Relaxed structures: In2Cu

One point defect at a time was put into In2Cu: In vacancy; Cu-on-In antisite. The perfect cell has 24 atoms. Its lattice was held, and the atoms relaxed.

A neutral In vacancy in In2Cu (Fm-3m), 24-atom cell, relaxed in PBEsol (VASP):
{"group": "F-43m", "cell": {"a": 12.522}, "sites": [["Cu", "16e", 0.1242, 0.1242, 0.6242], ["Cu", "16e", 0.127, 0.127, 0.127], ["In", "4b", 0, 0, 0.5], ["In", "4c", 0.25, 0.25, 0.25], ["In", "4d", 0.25, 0.25, 0.75], ["In", "24f", 0, 0, 0.2418], ["In", "24g", 0.0011, 0.25, 0.75]]}

A neutral Cu-on-In antisite in In2Cu (Fm-3m), 24-atom cell, relaxed in PBEsol (VASP):
{"group": "F-43m", "cell": {"a": 12.522}, "sites": [["Cu", "4a", 0, 0, 0], ["Cu", "16e", 0.1235, 0.1235, 0.1235], ["Cu", "16e", 0.1242, 0.1242, 0.6242], ["In", "4b", 0, 0, 0.5], ["In", "4c", 0.25, 0.25, 0.25], ["In", "4d", 0.25, 0.25, 0.75], ["In", "24f", 0, 0, 0.2413], ["In", "24g", 0, 0.25, 0.75]]}
